Relaxed structures: MoReS4

In a sheet of MoReS4, every S atom was replaced by Se or Te. Each began in the structure of MoReS4, and the atoms and the in-plane lattice relaxed within its symmetry.

A sheet of MoReTe4, unstable to distortion according to a learned potential, relaxed in PBEsol (Quantum ESPRESSO):
6
Lattice="6.1779 0 0 0 3.3633 0 0 0 16.8185" pbc="T T F"
Te 1.017 1.682 6.39
Te 4.161 0 6.813
Mo 0.305 0 8.409
Re 2.724 1.682 8.409
Te 4.161 0 10.005
Te 1.017 1.682 10.429
